Relaxed structures: Pb2ZrTiO6

One point defect at a time was put into Pb2ZrTiO6: O vacancy (next to 2 Zr); O vacancy (next to 1 Ti and 1 Zr); Pb vacancy (site 1 of 2). The perfect cell has 30 atoms. Its lattice was held, and the atoms relaxed.

Pb2ZrTiO6 (Cm), relaxed in PBEsol:
{"group": "Cm", "cell": {"a": 5.938, "b": 5.771, "c": 7.931, "beta": 90.22}, "sites": [["O", "2a", 0.0411, 0.5, 0.4836], ["O", "2a", 0.0418, 0.5, 0.0091], ["O", "4b", 0.2779, 0.265, 0.7427], ["O", "4b", 0.2835, 0.2503, 0.2449], ["Pb", "2a", 0.4418, 0.5, 0.4938], ["Pb", "2a", 0.4423, 0.5, 0.0136], ["Ti", "2a", 0.4716, 0, 0.2479], ["Zr", "2a", 0.4963, 0, 0.7481]]}

A neutral O vacancy (next to 2 Zr) in Pb2ZrTiO6 (Cm), 30-atom cell, relaxed in PBEsol:
29
Lattice="-5.9385 0 -0.0012 0.0321 0 -7.9314 2.9692 -8.6562 0.0006" pbc="T T T"
O 0.233 -8.552 -7.896
O -2.68 -5.913 -7.889
O 0.278 -2.827 -7.882
Pb 2.745 -8.606 -7.77
Pb -0.289 -5.822 -7.767
Pb -3.271 -2.872 -7.755
O -4.212 -4.305 -6.057
O -1.377 -4.267 -6.101
O -1.311 -1.423 -6.057
O 1.719 -7.214 -5.995
Ti -3.094 -5.777 -5.951
Ti -0.219 -2.89 -6.003
O -4.185 -1.426 -6.006
Ti -0.075 -8.646 -5.95
O -1.266 -7.227 -5.929
Pb -3.337 -2.92 -4.153
O 0.28 -8.655 -4.093
O -2.755 -5.694 -4.087
O 0.224 -2.833 -4.129
Pb 2.809 -8.653 -3.935
Pb -0.325 -6.06 -3.801
O 1.709 -7.307 -2.077
O -4.426 -1.362 -2.085
O -1.357 -1.398 -2.08
Zr -3.019 -5.703 -1.993
O -1.292 -4.475 -1.95
O -4.255 -4.175 -2.023
Zr -0.023 -2.919 -2.017
Zr -2.907 -0.108 -1.992

A neutral O vacancy (next to 1 Ti and 1 Zr) in Pb2ZrTiO6 (Cm), 30-atom cell, relaxed in PBEsol:
29
Lattice="-5.9385 0 -0.0012 0.0321 0 -7.9314 2.9692 -8.6562 0.0006" pbc="T T T"
Pb -0.286 -5.871 -7.853
O -2.704 -5.679 -7.85
Pb -3.255 -2.785 -7.853
Pb -0.481 0 -7.888
O 0.266 -2.977 -7.849
O -1.234 -7.236 -6.078
O -4.203 -1.421 -6.079
O 1.671 -7.215 -5.974
Ti -3.112 -5.784 -5.96
Ti -0.143 -2.872 -5.959
O -1.298 -1.442 -5.974
Ti -3.086 0 -5.955
O -4.222 -4.343 -5.853
O -1.253 -4.313 -5.852
O -2.674 -5.947 -4.09
O 0.295 -2.709 -4.089
O -2.71 0 -4.083
Pb -0.289 0 -4.094
Pb -0.291 -5.695 -4.043
Pb -3.26 -2.961 -4.044
O -1.333 -4.385 -2.194
O -4.302 -4.271 -2.194
Zr -2.99 0 -2.076
O 1.628 -7.286 -1.988
Zr -2.975 -5.774 -1.99
Zr -0.006 -2.882 -1.99
O -1.341 -1.371 -1.989
O -1.294 -7.133 -1.881
O -4.264 -1.523 -1.882

A neutral Pb vacancy (site 1 of 2) in Pb2ZrTiO6 (Cm), 30-atom cell, relaxed in PBEsol:
29
Lattice="-5.9385 0 -0.0012 0.0321 0 -7.9314 2.9692 -8.6562 0.0006" pbc="T T T"
O -2.634 -5.831 -7.856
Pb -0.23 -5.732 -7.894
Pb -3.199 -2.924 -7.894
O 0.336 -2.825 -7.855
O -2.933 0 -7.81
O -0.975 -4.502 -6.08
O -3.944 -4.154 -6.08
Ti -3.026 -5.787 -5.974
Ti -0.057 -2.869 -5.974
Ti -3.343 0 -5.945
O -1.468 -7.202 -5.797
O 1.515 -6.896 -5.762
O -1.455 -1.76 -5.762
O -4.437 -1.454 -5.798
O -2.775 0 -4.158
Pb -0.275 -5.832 -4.078
O -2.641 -5.429 -4.064
O 0.328 -3.227 -4.063
Pb -3.245 -2.824 -4.079
Pb -0.448 0 -4.118
O -1.309 -7.155 -2.251
O 1.573 -7.207 -2.291
O -4.278 -1.502 -2.252
O -1.397 -1.449 -2.291
Zr -2.941 -5.817 -1.974
Zr 0.028 -2.84 -1.973
Zr -2.936 0 -1.918
O -1.195 -4.45 -1.822
O -4.164 -4.206 -1.822
